NbWHf2N4 (P2/m)

This crystal was modelled from NbWMo2N4 (P2/m; itself made from MoN by substitution) by replacing Mo by Hf.

How was it computed?
We optimised the atoms and lattice with plane-wave PBE in VASP, keeping the symmetry. For comparison we relaxed it with the machine-learned potential PET-OMAD-S.

Computing times, on virtual CPUs of a shared server
Method | k-points | One run
PBE (VASP) | 7×12×6 | not given
r2SCAN (Quantum ESPRESSO) | 7×12×6 | 7.3 min on 16 CPUs
PET-OMAD-S | n/a | under 1 s on 1 CPU
One run is the wall time to compute the 8-atom cell from scratch, at fixed geometry with those k-points, plus any analysis of its bands, orbitals and charges, which differs between methods.

The density of states is a broadened average over interpolated bands, and can be 20% or more from the value at the Fermi level itself.

Where are the atoms?
The crystal is monoclinic (P2/m). Its primitive cell in fractional coordinates:
a, b, c = 5.165, 2.976, 5.852 Å; α, β, γ = 90°, 90.05°, 90°
N 0.3395 0 0.2462
N 0.1732 0.5 0.7531
N 0.8268 0.5 0.2469
N 0.6605 0 0.7538
Nb 0.5 0.5 0.5
Hf 0 0 0
Hf 0 0 0.5
W 0.5 0.5 0

What does the calculation predict?
Property | Method and value
Formation energy (eV/atom) | PBE gives −1.004, PET-OMAD-S gives −1.166
Volume per atom (Å³) | PBE gives 11.24, PET-OMAD-S gives 10.98
Bulk modulus (GPa) | PET-OMAD-S gives 289
Density of states at E_F (states/eV per atom) | PBE gives 0.28

It has no band gap in PBE, and the states at the Fermi level are mainly W d, Hf d and Nb d.

What is known of its stability?
At 0 K, PET-OMAD-S finds it unstable, with imaginary vibration in a supercell of 32 atoms (down to 107i cm⁻¹).